Relaxed structures: MgFePdPt

The Pd and Pt atoms of MgFePdPt were arranged in different patterns on the sites that they share. All patterns used one cell of 16 atoms with 8 of these sites, and the atoms and the lattice relaxed.

MgFePdPt (Pmmm), spin-polarized, relaxed in r2SCAN (VASP):
{"group": "Pmmm", "cell": {"a": 3.557, "b": 5.812, "c": 11.398}, "sites": [["Fe", "1e", 0, 0.5, 0], ["Fe", "1g", 0, 0.5, 0.5], ["Fe", "2r", 0, 0.5, 0.2553], ["Mg", "1a", 0, 0, 0], ["Mg", "1c", 0, 0, 0.5], ["Mg", "2q", 0, 0, 0.2507], ["Pd", "4v", 0.5, 0.26, 0.1245], ["Pt", "4v", 0.5, 0.2583, 0.3745]]}

MgFePdPt (Pmmm), spin-polarized, relaxed in PBEsol (VASP):
{"group": "Pmmm", "cell": {"a": 3.568, "b": 5.729, "c": 11.273}, "sites": [["Fe", "1e", 0, 0.5, 0], ["Fe", "1g", 0, 0.5, 0.5], ["Fe", "2r", 0, 0.5, 0.2534], ["Mg", "1a", 0, 0, 0], ["Mg", "1c", 0, 0, 0.5], ["Mg", "2q", 0, 0, 0.2501], ["Pd", "4v", 0.5, 0.2621, 0.1246], ["Pt", "4v", 0.5, 0.2603, 0.3745]]}

MgFePdPt (Pmma), Pmma order with 100% unlike pairs, spin-polarized, relaxed in r2SCAN (VASP):
{"group": "Pmma", "cell": {"a": 5.726, "b": 3.528, "c": 5.832}, "sites": [["Fe", "2c", 0, 0, 0.5], ["Mg", "2a", 0, 0, 0], ["Pd", "2f", 0.25, 0.5, 0.2523], ["Pt", "2f", 0.25, 0.5, 0.7335]]}

MgFePdPt (Pmma), Pmma order with 100% unlike pairs, spin-polarized, relaxed in PBEsol (VASP):
{"group": "Pmma", "cell": {"a": 5.641, "b": 3.556, "c": 5.74}, "sites": [["Fe", "2c", 0, 0, 0.5], ["Mg", "2a", 0, 0, 0], ["Pd", "2f", 0.25, 0.5, 0.2559], ["Pt", "2f", 0.25, 0.5, 0.733]]}

MgFePdPt (Pmma), Pmma order with 75% unlike pairs, spin-polarized, relaxed in PBEsol (VASP):
{"group": "Pmma", "cell": {"a": 11.277, "b": 3.561, "c": 5.736}, "sites": [["Fe", "2c", 0, 0, 0.5], ["Fe", "2e", 0.25, 0, 0.5009], ["Mg", "2a", 0, 0, 0], ["Mg", "2e", 0.25, 0, 0.9977], ["Pd", "4j", 0.1249, 0.5, 0.2563], ["Pt", "4j", 0.1251, 0.5, 0.7334]]}

MgFePdPt (Pmm2), spin-polarized, relaxed in PBEsol (VASP):
{"group": "Pmm2", "cell": {"a": 3.566, "b": 11.27, "c": 5.732}, "sites": [["Fe", "2g", 0, 0.1269, 0.502], ["Fe", "2g", 0, 0.3766, 0.5013], ["Mg", "2g", 0, 0.1251, 0.0002], ["Mg", "2g", 0, 0.375, 0.0004], ["Pd", "1c", 0.5, 0, 0.264], ["Pd", "1c", 0.5, 0, 0.7397], ["Pd", "2h", 0.5, 0.2496, 0.2576], ["Pt", "1d", 0.5, 0.5, 0.2621], ["Pt", "1d", 0.5, 0.5, 0.7413], ["Pt", "2h", 0.5, 0.2496, 0.735]]}
